Relaxed structures: C2H3AuClN

In C2H3AuClN, every Au atom was replaced by Cu, Ag or Hg. Each began in the structure of C2H3AuClN, and the atoms and the lattice relaxed within its symmetry.

C2H3AuClN (P21/m), relaxed in BEEF-vdW (VASP) (doubtful: it relaxed to a cell whose proportions differ from the given one's by over 8%):
{"group": "P2_1/m", "cell": {"a": 4.503, "b": 6.606, "c": 9.21, "beta": 91.12}, "sites": [["Au", "2e", 0.149, 0.75, 0.0895], ["C", "2e", 0.3186, 0.75, 0.8979], ["C", "2e", 0.4525, 0.25, 0.3575], ["Cl", "2e", 0.0495, 0.25, 0.6825], ["H", "2e", 0.37, 0.75, 0.5602], ["H", "4f", 0.3162, 0.1146, 0.3686], ["N", "2e", 0.4203, 0.75, 0.7826]]}

C2H3AuClN (P21/m), relaxed in LDA (SIESTA):
{"group": "P2_1/m", "cell": {"a": 3.656, "b": 5.863, "c": 8.941, "beta": 94.81}, "sites": [["Au", "2e", 0.1285, 0.75, 0.0831], ["C", "2e", 0.3242, 0.75, 0.8917], ["C", "2e", 0.4197, 0.25, 0.3696], ["Cl", "2e", 0.1039, 0.25, 0.6859], ["H", "2e", 0.3515, 0.75, 0.5368], ["H", "4f", 0.2459, 0.0907, 0.3771], ["N", "2e", 0.433, 0.75, 0.7704]]}

C2H3CuClN (P21/m), relaxed in r2SCAN+D3(BJ) (our DFT code):
{"group": "P2_1/m", "cell": {"a": 3.564, "b": 6.252, "c": 8.821, "beta": 92.55}, "sites": [["C", "2e", 0.3964, 0.25, 0.3785], ["C", "2e", 0.4541, 0.75, 0.9036], ["Cl", "2e", 0.0617, 0.25, 0.7315], ["Cu", "2e", 0.4044, 0.75, 0.1063], ["H", "2e", 0.3544, 0.75, 0.5455], ["H", "4f", 0.231, 0.1071, 0.3989], ["N", "2e", 0.4954, 0.25, 0.2258]]}

C2H3CuClN (P21/m), relaxed in rVV10 (our DFT code):
{"group": "P2_1/m", "cell": {"a": 3.616, "b": 6.373, "c": 8.827, "beta": 94.33}, "sites": [["C", "2e", 0.3906, 0.25, 0.3757], ["C", "2e", 0.4438, 0.75, 0.9046], ["Cl", "2e", 0.0629, 0.25, 0.7247], ["Cu", "2e", 0.3708, 0.75, 0.1071], ["H", "2e", 0.3642, 0.75, 0.5432], ["H", "4f", 0.2249, 0.1086, 0.3926], ["N", "2e", 0.4969, 0.25, 0.224]]}

C2H3CuClN (P21/m), relaxed in HSE06+D3(BJ) (our DFT code):
{"group": "P2_1/m", "cell": {"a": 3.623, "b": 6.426, "c": 8.764, "beta": 94.45}, "sites": [["C", "2e", 0.3962, 0.25, 0.3708], ["C", "2e", 0.4445, 0.75, 0.9087], ["Cl", "2e", 0.0617, 0.25, 0.7232], ["Cu", "2e", 0.3862, 0.75, 0.1156], ["H", "2e", 0.3573, 0.75, 0.5499], ["H", "4f", 0.2335, 0.1109, 0.389], ["N", "2e", 0.4942, 0.25, 0.2186]]}

C2H3CuClN (P21/m), relaxed in LDA (SIESTA):
{"group": "P2_1/m", "cell": {"a": 3.487, "b": 5.892, "c": 8.675, "beta": 93.62}, "sites": [["C", "2e", 0.375, 0.25, 0.3866], ["C", "2e", 0.4555, 0.75, 0.9002], ["Cl", "2e", 0.0507, 0.25, 0.7279], ["Cu", "2e", 0.41, 0.75, 0.1053], ["H", "2e", 0.3692, 0.75, 0.5266], ["H", "4f", 0.1956, 0.0924, 0.4022], ["N", "2e", 0.4908, 0.25, 0.2344]]}

C2H3AgClN (P21/m), relaxed in r2SCAN+D3(BJ) (our DFT code):
{"group": "P2_1/m", "cell": {"a": 3.768, "b": 6.218, "c": 9.073, "beta": 96.82}, "sites": [["Ag", "2e", 0.2387, 0.75, 0.1005], ["C", "2e", 0.3859, 0.75, 0.8923], ["C", "2e", 0.4175, 0.25, 0.3691], ["Cl", "2e", 0.1213, 0.25, 0.7001], ["H", "2e", 0.3488, 0.75, 0.5476], ["H", "4f", 0.2584, 0.1059, 0.3811], ["N", "2e", 0.4721, 0.75, 0.7742]]}

C2H3AgClN (P21/m), relaxed in rVV10 (our DFT code):
{"group": "P2_1/m", "cell": {"a": 3.888, "b": 6.228, "c": 9.024, "beta": 97.96}, "sites": [["Ag", "2e", 0.2098, 0.75, 0.0907], ["C", "2e", 0.3827, 0.75, 0.8866], ["C", "2e", 0.4079, 0.25, 0.3733], ["Cl", "2e", 0.107, 0.25, 0.7009], ["H", "2e", 0.3677, 0.75, 0.5382], ["H", "4f", 0.2506, 0.1051, 0.382], ["N", "2e", 0.4743, 0.75, 0.7691]]}

C2H3AgClN (P21/m), relaxed in HSE06+D3(BJ) (our DFT code):
{"group": "P2_1/m", "cell": {"a": 3.86, "b": 6.352, "c": 9.004, "beta": 97.91}, "sites": [["Ag", "2e", 0.2652, 0.75, 0.1011], ["C", "2e", 0.4023, 0.75, 0.8888], ["C", "2e", 0.4025, 0.25, 0.3715], ["Cl", "2e", 0.0967, 0.25, 0.7043], ["H", "2e", 0.3698, 0.75, 0.5424], ["H", "4f", 0.2464, 0.1092, 0.3819], ["N", "2e", 0.4881, 0.75, 0.7714]]}

C2H3AgClN (P21/m), relaxed in LDA (SIESTA):
{"group": "P2_1/m", "cell": {"a": 3.578, "b": 5.926, "c": 9.017, "beta": 96.84}, "sites": [["Ag", "2e", 0.2676, 0.75, 0.1019], ["C", "2e", 0.395, 0.75, 0.8921], ["C", "2e", 0.4014, 0.25, 0.3746], ["Cl", "2e", 0.1044, 0.25, 0.6952], ["H", "2e", 0.3479, 0.75, 0.5361], ["H", "4f", 0.2258, 0.0926, 0.3848], ["N", "2e", 0.4783, 0.75, 0.7684]]}

C2H3HgClN (P21/m), unstable to distortion according to a learned potential, relaxed in rVV10 (our DFT code):
{"group": "P2_1/m", "cell": {"a": 4.344, "b": 5.442, "c": 9.59, "beta": 90.77}, "sites": [["C", "2e", 0.446, 0.25, 0.3758], ["C", "2e", 0.4847, 0.25, 0.1069], ["Cl", "2e", 0.0657, 0.25, 0.6916], ["H", "2e", 0.3264, 0.75, 0.573], ["H", "4f", 0.3157, 0.0849, 0.4041], ["Hg", "2e", 0.0944, 0.75, 0.0532], ["N", "2e", 0.4808, 0.25, 0.2291]]}

C2H3CuClN (P21/m), held on the lattice of C2H3AuClN, relaxed in r2SCAN+D3(BJ) (our DFT code):
{"group": "P2_1/m", "cell": {"a": 3.955, "b": 6.15, "c": 9.048, "beta": 92.8}, "sites": [["C", "2e", 0.3513, 0.75, 0.9128], ["C", "2e", 0.4389, 0.25, 0.3516], ["Cl", "2e", 0.0888, 0.25, 0.7116], ["Cu", "2e", 0.1794, 0.75, 0.093], ["H", "2e", 0.3436, 0.75, 0.5695], ["H", "4f", 0.2872, 0.1043, 0.367], ["N", "2e", 0.4476, 0.75, 0.7939]]}

C2H3CuClN (P21/m), held on the lattice of C2H3AuClN, relaxed in rVV10 (our DFT code):
{"group": "P2_1/m", "cell": {"a": 4.018, "b": 6.159, "c": 9.036, "beta": 93.83}, "sites": [["C", "2e", 0.3383, 0.75, 0.9078], ["C", "2e", 0.4475, 0.25, 0.3562], ["Cl", "2e", 0.0637, 0.25, 0.7062], ["Cu", "2e", 0.17, 0.75, 0.0897], ["H", "2e", 0.3392, 0.75, 0.5612], ["H", "4f", 0.2962, 0.1035, 0.3694], ["N", "2e", 0.4353, 0.75, 0.7889]]}

C2H3CuClN (P21/m), held on the lattice of C2H3AuClN, relaxed in HSE06+D3(BJ) (our DFT code):
{"group": "P2_1/m", "cell": {"a": 4.099, "b": 6.191, "c": 8.984, "beta": 93.44}, "sites": [["C", "2e", 0.3504, 0.75, 0.9093], ["C", "2e", 0.4411, 0.25, 0.3537], ["Cl", "2e", 0.0587, 0.25, 0.7062], ["Cu", "2e", 0.1832, 0.75, 0.0932], ["H", "2e", 0.3508, 0.75, 0.5649], ["H", "4f", 0.294, 0.1054, 0.3673], ["N", "2e", 0.4455, 0.75, 0.7913]]}
